Relaxed structures: Ga3SbAs2

One point defect at a time was put into Ga3SbAs2: Sb vacancy; As vacancy (site 2 of 2); Ga interstitial. The perfect cell has 24 atoms. Its lattice was held, and the atoms relaxed.

A neutral Sb vacancy in Ga3SbAs2 (P3m1), 24-atom cell, spin-polarized, relaxed in PBE:
23
Lattice="8.3574 0 0 -4.1787 7.2378 0 0 0 10.2368" pbc="T T T"
Ga 6.265 3.588 0.061
As -2.093 6.062 0.725
As 2.086 6.044 0.783
As 0.031 2.422 0.867
As 4.141 2.422 0.866
Ga -2.093 5.77 3.164
Ga 2.086 6.228 3.31
Ga 0.556 2.158 3.401
Ga 3.618 2.159 3.401
Sb 6.265 1.473 4.109
Sb 0.087 4.768 4.208
Sb 4.085 4.769 4.208
Ga 6.265 1.263 6.776
Ga -0.064 4.833 6.888
Ga 4.236 4.833 6.889
Ga 2.086 1.241 7.335
As 4.217 0.012 7.692
As 8.313 0.012 7.692
As 2.086 3.7 7.698
As 6.265 3.604 7.758
Ga -0.031 0.057 10.228
Ga 4.202 0.057 10.228
Ga 2.086 3.609 10.225

A neutral As vacancy (site 2 of 2) in Ga3SbAs2 (P3m1), 24-atom cell, relaxed in PBE:
{"group": "P3m1", "cell": {"a": 8.357, "c": 10.237}, "sites": [["As", "1b", "1/3", "2/3", 0.7471], ["As", "3d", 0.0048, 0.5024, 0.0862], ["As", "3d", 0.3292, 0.1646, 0.768], ["Ga", "1a", 0, 0, 0.2077], ["Ga", "1b", "1/3", "2/3", 0.9967], ["Ga", "1c", "2/3", "1/3", 0.6898], ["Ga", "3d", 0.0114, 0.5057, 0.3313], ["Ga", "3d", 0.1631, 0.3263, 0.6767], ["Ga", "3d", 0.3349, 0.1674, 0.0168], ["Sb", "1c", "2/3", "1/3", 0.4205], ["Sb", "3d", 0.1484, 0.2967, 0.4081]]}

A neutral Ga interstitial in Ga3SbAs2 (P3m1), 24-atom cell, relaxed in PBE:
{"group": "P3m1", "cell": {"a": 8.357, "c": 10.237}, "sites": [["As", "1a", 0, 0, 0.0654], ["As", "1b", "1/3", "2/3", 0.7699], ["As", "3d", 0.337, 0.1685, 0.7563], ["As", "3d", 0.501, 0.002, 0.0759], ["Ga", "1a", 0, 0, 0.3048], ["Ga", "1a", 0, 0, 0.5768], ["Ga", "1b", "1/3", "2/3", 0.0125], ["Ga", "1c", "2/3", "1/3", 0.6822], ["Ga", "3d", 0.1733, 0.3465, 0.6851], ["Ga", "3d", 0.3356, 0.1678, 0.9995], ["Ga", "3d", 0.5036, 0.0072, 0.3162], ["Sb", "1c", "2/3", "1/3", 0.4215], ["Sb", "3d", 0.1703, 0.3405, 0.4148]]}
